Relaxed structures: Ca2AlGeP

In Ca2AlGeP, one Al atom in 6 was replaced by Si or In. All runs used one cell of 30 atoms, in which the atoms and the lattice relaxed.

Ca2AlGeP (P-1), relaxed in r2SCAN:
{"group": "P-1", "cell": {"a": 4.218, "b": 6.631, "c": 8.522, "alpha": 85.46, "beta": 90.0, "gamma": 89.99}, "sites": [["Al", "2i", 0.25, 0.5216, 0.3641], ["Ca", "2i", 0.25, 0.2388, 0.0849], ["Ca", "2i", 0.2501, 0.1444, 0.6467], ["Ge", "2i", 0.25, 0.6991, 0.6258], ["P", "2i", 0.25, 0.7693, 0.1406]]}

Ca2AlGeP (P-1), relaxed in PBEsol:
{"group": "P-1", "cell": {"a": 4.189, "b": 6.598, "c": 8.425, "alpha": 85.23, "beta": 89.99, "gamma": 90.0}, "sites": [["Al", "2i", 0.2499, 0.5232, 0.3637], ["Ca", "2i", 0.25, 0.2381, 0.0855], ["Ca", "2i", 0.2502, 0.1447, 0.6464], ["Ge", "2i", 0.2502, 0.7002, 0.6285], ["P", "2i", 0.25, 0.7742, 0.1392]]}

Ca2AlGeP (started in P-1), relaxed in HSE06:
{"group": "P2_1/m", "cell": {"a": 6.664, "b": 4.22, "c": 8.52, "beta": 94.71}, "sites": [["Al", "2e", 0.4771, 0.75, 0.3625], ["Ca", "2e", 0.144, 0.25, 0.3533], ["Ca", "2e", 0.2375, 0.25, 0.9155], ["Ge", "2e", 0.3026, 0.75, 0.6265], ["P", "2e", 0.2285, 0.75, 0.1406]]}

Si substituting for Al in Ca2AlGeP (P-1), 1 in 6, relaxed in r2SCAN:
30
Lattice="6.4916 -4.2929 0.0249 -0.6475 4.2924 8.4992 -6.4873 -8.5794 -0.0271" pbc="T T T"
Ca -1.639 -7.519 0.723
Ca -1.636 -3.185 0.705
Ca 4.863 -3.24 0.749
P -5.037 -7.517 1.152
P 1.424 -7.502 1.187
P 1.424 -3.22 1.178
Ca 0.786 -9.666 2.99
Ca 0.711 -5.335 2.963
Ca 0.726 -1.098 2.954
Ge -2.167 -9.672 3.15
Al -3.606 -7.565 3.098
Al -3.621 -3.166 3.096
Al 2.879 -3.213 3.13
Ge -2.262 -5.361 3.241
Ge -2.196 -1.048 3.158
Ge -4.893 -3.248 5.336
Ge 1.519 -3.214 5.326
Si -3.515 -5.371 5.406
Al 2.951 -5.345 5.373
Al 2.963 -1.081 5.373
Ge 1.6 1.097 5.357
Ca -1.373 -7.509 5.51
Ca -1.413 -3.207 5.526
Ca -1.365 1.076 5.525
P -2.146 -5.369 7.293
P -2.112 -1.064 7.324
P 4.407 -1.068 7.319
Ca -5.468 -5.364 7.726
Ca 1.057 -5.36 7.787
Ca 0.998 -1.071 7.775

Si substituting for Al in Ca2AlGeP (P-1), 1 in 6, relaxed in PBEsol:
30
Lattice="6.4554 -4.2626 0.0149 -0.6568 4.2619 8.4078 -6.4496 -8.5167 -0.0176" pbc="T T T"
Ca -1.629 -7.46 0.721
Ca -1.628 -3.166 0.705
Ca 4.84 -3.218 0.735
P -5.037 -7.462 1.133
P 1.388 -3.197 1.15
P 1.389 -7.45 1.158
Ca 0.706 -5.299 2.928
Ca 0.718 -1.089 2.921
Ca 0.776 -9.597 2.954
Ge -2.15 -9.601 3.097
Al -3.597 -7.506 3.067
Al 2.85 -3.189 3.085
Al -3.612 -3.147 3.066
Ge -2.181 -1.04 3.106
Ge -2.241 -5.321 3.178
Al 2.934 -5.305 5.317
Ge -4.877 -3.229 5.309
Ge 1.492 -3.19 5.287
Al 2.949 -1.073 5.316
Ge 1.579 1.093 5.32
Si -3.49 -5.332 5.351
Ca -1.371 -7.451 5.451
Ca -1.415 -3.185 5.468
Ca -1.363 1.069 5.466
P -2.117 -5.33 7.232
P 4.401 -1.06 7.246
P -2.083 -1.055 7.259
Ca -5.446 -5.324 7.65
Ca 1.02 -5.321 7.696
Ca 0.976 -1.064 7.688

Si substituting for Al in Ca2AlGeP (P-1), 1 in 6, relaxed in HSE06:
30
Lattice="6.4991 -4.3015 0.0187 -0.658 4.2984 8.5031 -6.4977 -8.6009 -0.015" pbc="T T T"
Ca -1.644 -7.541 0.721
Ca -1.634 -3.189 0.706
Ca 4.864 -3.246 0.739
P -5.052 -7.532 1.155
P 1.414 -7.518 1.183
P 1.422 -3.227 1.178
Ca 0.777 -9.685 2.984
Ca 0.708 -5.347 2.963
Ca 0.728 -1.094 2.951
Al -3.62 -7.578 3.097
Al -3.635 -3.177 3.093
Al 2.874 -3.222 3.123
Ge -2.191 -9.697 3.156
Ge -2.285 -5.377 3.248
Ge -2.214 -1.056 3.16
Ge -4.892 -3.261 5.348
Ge 1.528 -3.223 5.334
Si -3.529 -5.387 5.416
Al 2.957 -5.359 5.385
Al 2.969 -1.09 5.387
Ge 1.611 1.102 5.361
Ca -1.385 -7.538 5.526
Ca -1.422 -3.221 5.539
Ca -1.371 1.073 5.535
P -2.17 -5.389 7.299
P -2.117 -1.07 7.338
P 4.416 -1.075 7.325
Ca -5.492 -5.383 7.752
Ca 1.054 -5.375 7.798
Ca 0.984 -1.075 7.786

In substituting for Al in Ca2AlGeP (P-1), 1 in 6, relaxed in r2SCAN:
30
Lattice="6.7256 -4.2249 0.0065 -0.6959 4.2247 8.4979 -6.7269 -8.4515 -0.0055" pbc="T T T"
Ca -1.584 -7.399 0.736
Ca -1.668 -3.178 0.717
Ca 5.096 -3.153 0.744
P -5.306 -7.413 1.206
P 1.459 -7.38 1.201
P 1.433 -3.167 1.198
Ca 0.737 -9.506 3.006
Ca 0.712 -5.27 3.001
Ca 0.706 -1.07 3.017
Al -3.766 -7.424 3.054
Ge -2.293 -5.286 3.112
Al 2.963 -3.164 3.078
Al -3.76 -3.147 3.07
Ge -2.272 -9.511 3.178
Ge -2.281 -1.052 3.168
Ge 1.516 -7.296 5.291
Ge 1.608 -3.168 5.305
Ge 1.512 0.961 5.299
Al 3.07 -5.279 5.388
Al 3.061 -1.066 5.391
Ca -1.424 -7.386 5.48
In -3.707 -5.273 5.529
Ca -1.374 -3.172 5.496
Ca -1.455 1.048 5.481
P -2.17 -1.068 7.289
P 4.548 -1.05 7.299
P -1.893 -5.281 7.382
Ca -5.953 -5.283 7.793
Ca 1.052 -5.292 7.801
Ca 0.974 -1.051 7.772

In substituting for Al in Ca2AlGeP (P-1), 1 in 6, relaxed in PBEsol:
30
Lattice="6.7054 -4.189 -0.0104 -0.7113 4.1949 8.3851 -6.7135 -8.3906 0.0073" pbc="T T T"
Ca -1.577 -7.35 0.731
Ca -1.652 -3.15 0.718
Ca 5.09 -3.124 0.722
P -5.338 -7.357 1.189
P 1.407 -7.322 1.171
P 1.379 -3.141 1.168
Ca 0.722 -9.435 2.971
Al -3.779 -7.375 3.014
Ca 0.697 -5.232 2.966
Al -3.77 -3.131 3.033
Al 2.933 -3.144 3.018
Ca 0.696 -1.06 2.981
Ge -2.272 -9.452 3.111
Ge -2.294 -5.26 3.054
Ge -2.274 -1.055 3.104
Ge 1.485 -7.229 5.238
Ge 1.486 0.975 5.246
Al 3.059 -5.233 5.307
Ge 1.582 -3.131 5.25
Al 3.045 -1.043 5.312
Ca -1.436 -7.329 5.396
Ca -1.378 -3.144 5.415
Ca -1.468 1.045 5.405
In -3.694 -5.224 5.476
P -2.148 -1.061 7.206
P 4.545 -1.036 7.198
P -1.855 -5.242 7.287
Ca -5.968 -5.243 7.685
Ca 1.047 -5.246 7.695
Ca 0.942 -1.042 7.662

In substituting for Al in Ca2AlGeP (P-1), 1 in 6, relaxed in HSE06:
30
Lattice="6.7669 -4.2266 -0.0051 -0.715 4.2262 8.4889 -6.7677 -8.4539 0.006" pbc="T T T"
Ca -1.587 -7.404 0.733
Ca -1.669 -3.178 0.716
Ca 5.139 -3.154 0.73
P -5.358 -7.413 1.217
P 1.448 -7.384 1.199
P 1.419 -3.168 1.196
Ca 0.73 -9.508 3.002
Al -3.802 -7.423 3.047
Ca 0.709 -5.272 2.998
Ca 0.702 -1.069 3.014
Ge -2.325 -5.287 3.103
Al 2.967 -3.165 3.055
Al -3.795 -3.15 3.062
Ge -2.307 -9.512 3.17
Ge -2.314 -1.051 3.16
Ge 1.531 -7.302 5.291
Ge 1.624 -3.17 5.304
Ge 1.523 0.962 5.298
Al 3.087 -5.283 5.39
Al 3.077 -1.065 5.394
Ca -1.432 -7.391 5.474
In -3.729 -5.277 5.537
Ca -1.383 -3.172 5.491
Ca -1.472 1.049 5.475
P -2.178 -1.068 7.283
P 4.582 -1.049 7.281
P -1.903 -5.283 7.369
Ca -6.012 -5.284 7.797
Ca 1.039 -5.293 7.795
Ca 0.951 -1.051 7.766
